Relaxed structures: V3Ga

In V3Ga, every V atom was replaced by Nb or Ta. Each began in the structure of V3Ga, and the atoms and the lattice relaxed within its symmetry.

V3Ga (Pm-3n), relaxed in MS2 (VASP):
{"group": "Pm-3n", "cell": {"a": 4.743}, "sites": [["Ga", "2a", 0, 0, 0], ["V", "6c", 0, 0.5, 0.25]]}

V3Ga (Pm-3n), relaxed in BLYP (SIESTA):
{"group": "Pm-3n", "cell": {"a": 4.846}, "sites": [["Ga", "2a", 0, 0, 0], ["V", "6c", 0, 0.5, 0.25]]}

Nb3Ga (Pm-3n), relaxed in MS2 (VASP):
{"group": "Pm-3n", "cell": {"a": 5.165}, "sites": [["Ga", "2a", 0, 0, 0], ["Nb", "6c", 0, 0.5, 0.25]]}

Nb3Ga (Pm-3n), relaxed in BLYP (SIESTA):
{"group": "Pm-3n", "cell": {"a": 5.258}, "sites": [["Ga", "2a", 0, 0, 0], ["Nb", "6c", 0, 0.5, 0.25]]}

Ta3Ga (Pm-3n), relaxed in MS2 (VASP):
{"group": "Pm-3n", "cell": {"a": 5.129}, "sites": [["Ga", "2a", 0, 0, 0], ["Ta", "6c", 0, 0.5, 0.25]]}

Ta3Ga (Pm-3n), relaxed in BLYP (SIESTA):
{"group": "Pm-3n", "cell": {"a": 5.249}, "sites": [["Ga", "2a", 0, 0, 0], ["Ta", "6c", 0, 0.5, 0.25]]}

Nb3Ga (Pm-3n), held on the lattice of V3Ga, relaxed in r2SCAN (VASP):
{"group": "Pm-3n", "cell": {"a": 4.759}, "sites": [["Ga", "2a", 0, 0, 0], ["Nb", "6c", 0, 0.5, 0.25]]}

Nb3Ga (Pm-3n), held on the lattice of V3Ga, relaxed in MS2 (VASP):
{"group": "Pm-3n", "cell": {"a": 4.743}, "sites": [["Ga", "2a", 0, 0, 0], ["Nb", "6c", 0, 0.5, 0.25]]}

Nb3Ga (Pm-3n), held on the lattice of V3Ga, relaxed in BLYP (SIESTA):
{"group": "Pm-3n", "cell": {"a": 4.846}, "sites": [["Ga", "2a", 0, 0, 0], ["Nb", "6c", 0, 0.5, 0.25]]}
